Relaxed structures: Hf4SSeTe6

One point defect at a time was put into Hf4SSeTe6: Hf vacancy (site 4 of 4); Hf interstitial; O interstitial. The perfect cell has 24 atoms. Its lattice was held, and the atoms relaxed.

A neutral Hf vacancy (site 4 of 4) in Hf4SSeTe6 (Pm), 24-atom cell, relaxed in r2SCAN+D3(BJ):
23
Lattice="-6.6082 3.8189 0.0008 6.6082 3.8189 -0.0008 0.0026 -3.8189 -13.8825" pbc="T T T"
Te -2.361 0.004 -12.365
Te 4.247 -0.004 -12.366
Te 0.907 1.909 -12.376
Te 0.93 -1.909 -12.337
Hf 3.105 1.909 -10.595
Hf -0.164 0.001 -10.491
Hf -3.481 1.909 -10.521
Hf -0.164 3.818 -10.491
Te -2.399 -0.031 -8.693
Te 0.943 1.909 -8.656
Te -2.399 3.85 -8.693
Te -5.668 1.909 -8.628
Te -1.744 1.909 -6.084
Te -0.022 0.021 -4.981
Te 3.308 1.909 -4.973
Te -0.022 3.798 -4.981
Hf 4.539 3.72 -2.994
Hf -2.069 3.917 -2.994
Hf 1.155 1.909 -2.94
S -3.253 1.909 -2.398
Se 0.063 0.006 -1.592
S 3.383 1.909 -1.618
Se 0.063 3.812 -1.592

A neutral Hf vacancy (site 4 of 4) in Hf4SSeTe6 (Pm), 24-atom cell, relaxed in rVV10:
23
Lattice="-6.6954 3.8695 -0.0013 6.6954 3.8695 0.0013 -0.0017 -3.8695 -13.6865" pbc="T T T"
Te -2.429 -0.001 -12.253
Te 4.266 0.001 -12.252
Te 0.864 1.935 -12.253
Te 0.885 -1.935 -12.211
Hf 3.089 1.935 -10.479
Hf -3.58 1.935 -10.402
Hf -0.212 0.002 -10.327
Hf -0.212 3.867 -10.327
Te -2.495 -0.031 -8.537
Te 4.2 0.031 -8.536
Te 0.917 1.935 -8.479
Te -5.788 1.935 -8.449
Te -1.807 1.935 -5.956
Te 3.397 1.935 -4.965
Te 0.035 0.004 -4.945
Te 0.035 3.866 -4.945
Hf 1.235 1.935 -2.901
Hf 4.644 3.778 -2.941
Hf -2.051 3.961 -2.942
S -3.23 1.935 -2.286
S 3.481 1.935 -1.571
Se 0.14 -0.013 -1.548
Se 0.14 3.883 -1.548

A neutral Hf interstitial in Hf4SSeTe6 (Pm), 24-atom cell, relaxed in r2SCAN+D3(BJ):
25
Lattice="-6.6082 3.8189 0.0008 6.6082 3.8189 -0.0008 0.0026 -3.8189 -13.8825" pbc="T T T"
Te 0.976 -1.909 -12.406
Te -2.336 0.005 -12.432
Te 4.272 -0.005 -12.433
Te 0.963 1.909 -12.42
Hf 3.173 1.909 -10.563
Hf -0.114 -0.026 -10.528
Hf -3.46 1.909 -10.524
Hf -0.114 3.845 -10.528
Te -2.335 -0.014 -8.734
Te -5.634 1.909 -8.663
Te 0.99 1.909 -8.73
Te -2.335 3.832 -8.734
Te -3.352 1.909 -5.278
Te 3.285 1.909 -5.205
Te -0.045 0.005 -5.138
Te -0.045 3.814 -5.138
Hf 1.125 1.909 -3.331
Hf -2.316 3.778 -3.327
Hf 4.292 3.86 -3.328
Hf 1.146 5.728 -3.322
S -3.342 1.909 -1.881
S 3.286 1.909 -1.837
Se -0.05 0.026 -1.708
Se -0.05 3.793 -1.708
Hf -1.253 5.728 -0.507

A neutral Hf interstitial in Hf4SSeTe6 (Pm), 24-atom cell, relaxed in rVV10:
25
Lattice="-6.6954 3.8695 -0.0013 6.6954 3.8695 0.0013 -0.0017 -3.8695 -13.6865" pbc="T T T"
Te 0.987 -1.935 -12.265
Te -2.381 -0.014 -12.265
Te 4.314 0.014 -12.264
Te 0.995 1.935 -12.253
Hf -0.114 -0.029 -10.351
Hf -0.114 3.898 -10.351
Hf -3.513 1.935 -10.347
Hf 3.21 1.935 -10.341
Te -2.359 -0.004 -8.523
Te -5.712 1.935 -8.463
Te 0.99 1.935 -8.512
Te -2.359 3.874 -8.523
Te -3.399 1.935 -5.285
Te -0.052 0.001 -5.15
Te 3.331 1.935 -5.222
Te -0.052 3.868 -5.15
Hf 1.144 1.935 -3.336
Hf -2.352 3.826 -3.307
Hf 4.343 3.913 -3.306
Hf 1.16 5.804 -3.301
S -3.391 1.935 -1.845
S 3.317 1.935 -1.815
Se -0.044 0.042 -1.68
Se -0.044 3.828 -1.68
Hf -1.272 5.804 -0.493

A neutral O interstitial in Hf4SSeTe6 (Pm), 24-atom cell, relaxed in r2SCAN+D3(BJ):
25
Lattice="-6.6082 3.8189 0.0008 6.6082 3.8189 -0.0008 0.0026 -3.8189 -13.8825" pbc="T T T"
Te 0.893 -1.824 -12.482
Te -2.414 0.091 -12.495
Te 4.2 0.097 -12.481
Te 0.892 2 -12.479
Hf -0.206 0.094 -10.637
Hf -3.51 2.007 -10.647
Hf 3.091 2.009 -10.641
Hf -0.209 3.915 -10.623
Te 0.904 -1.812 -8.78
Te -2.409 0.101 -8.787
Te 4.186 0.11 -8.8
Te 0.889 2.011 -8.782
Te 0.035 0.171 -5.474
Te -2.715 2.431 -5.294
Te -1.381 5.359 -5.207
Te 1.847 3.5 -5.089
Hf 4.351 3.92 -3.502
Hf 1.158 5.959 -3.453
O -4.478 3.998 -3.233
Hf 1.195 1.897 -2.875
Hf -2.543 3.817 -2.816
S -3.409 1.698 -1.864
Se -0.331 -0.039 -1.755
S 3.377 2.25 -1.795
Se -0.069 3.978 -1.822

A neutral O interstitial in Hf4SSeTe6 (Pm), 24-atom cell, relaxed in rVV10:
25
Lattice="-6.6954 3.8695 -0.0013 6.6954 3.8695 0.0013 -0.0017 -3.8695 -13.6865" pbc="T T T"
Te 0.892 -1.862 -12.364
Te -2.459 0.084 -12.396
Te 4.258 0.102 -12.35
Te 0.895 2.029 -12.351
Hf -0.214 0.093 -10.512
Hf -3.563 2.034 -10.532
Hf 3.123 2.037 -10.494
Hf -0.217 3.968 -10.431
Te 0.919 -1.827 -8.608
Te -2.445 0.109 -8.636
Te 4.221 0.115 -8.627
Te 0.896 2.034 -8.604
Te 0.043 0.206 -5.453
Te -2.764 2.457 -5.248
Te -1.397 5.43 -5.151
Te 1.882 3.545 -5.082
Hf 4.418 3.963 -3.443
Hf 1.181 6.04 -3.422
O -4.532 4.054 -3.179
Hf 1.223 1.93 -2.825
Hf -2.585 3.844 -2.703
S -3.476 1.695 -1.789
Se -0.059 4.04 -1.777
Se -0.329 -0.035 -1.685
S 3.428 2.282 -1.726
